Crystal record: Cd10S2Te3Se5 (Pm)

Cd10S2Te3Se5 was built from Cd5STe4 (R3m) by replacing 62.5% of the Te by Se in an ordered pattern.

Method
VASP relaxed the cell in r2SCAN, with PBE PAW potentials (S, Se, Cd, Te), a 450 eV cutoff, Gaussian smearing of 0.02 eV. That geometry also served for the hybrid HSE06 (VASP).

Computing times, on virtual CPUs of a shared Intel Xeon server
Method | k-points | One run
r2SCAN (VASP) | 5×3×1 | not given
r2SCAN (GPAW) | 5×3×1 | 20 min on 8 CPUs
r2SCAN+SOC (VASP) | 5×3×1 | not given
HSE06 (VASP) | 3×2×1 | not given
One run is the wall time to compute the 20-atom cell from scratch, at fixed geometry with those k-points, plus any analysis of its bands, orbitals and charges, which differs between methods.

Spin-orbit coupling is left out of the properties listed below, though the crystal holds Te. The formation energy's elemental references include the S8 molecule.

Structure
The crystal is monoclinic (Pm). Its primitive cell in POSCAR format:
Cd10S2Te3Se5
1.0
-2.2007 3.8117 0
6.5767 3.7971 -0.0116
-2.1684 -1.252 -17.9366
S Cd Se Te
2 10 5 3
Direct
0 0.0511 0.1464
0.5 0.5464 0.1496
0 0.0025 0.0038
0.5 0.5013 0.0077
0 0.3968 0.1903
0.5 0.8934 0.183
0 0.7895 0.4006
0.5 0.3077 0.3891
0 0.1924 0.6069
0.5 0.7107 0.5988
0 0.5906 0.8114
0.5 0.1164 0.8096
0 0.4497 0.3398
0 0.8508 0.5488
0 0.2495 0.756
0 0.6508 0.9596
0.5 0.1547 0.9573
0.5 0.9437 0.3398
0.5 0.3482 0.5463
0.5 0.7541 0.7551

Stability
At 0 K, the machine-learned potential PET-OMat-S finds no imaginary vibration in a supercell of 40 atoms. Its r2SCAN energy of mixing from Cd5STe4 and Cd5SSe4 in the Cm structure is +9 meV/atom.

Properties
Band gap (eV): r2SCAN gives 0.73, HSE06 gives 1.18
Formation energy (eV/atom): r2SCAN gives −0.680
Volume per atom (Å³): r2SCAN gives 29.98
Harmonic-mean electron mass (m_e): r2SCAN gives 0.097

In r2SCAN the gap is direct in this ordered cell; the valence edge is mainly Te p and Se p. LDA in the program Quantum ESPRESSO disagrees on the band gap, giving 0.05 eV. Local-orbital PBEsol in the program PySCF disagrees on the band gap, giving 0.14 eV.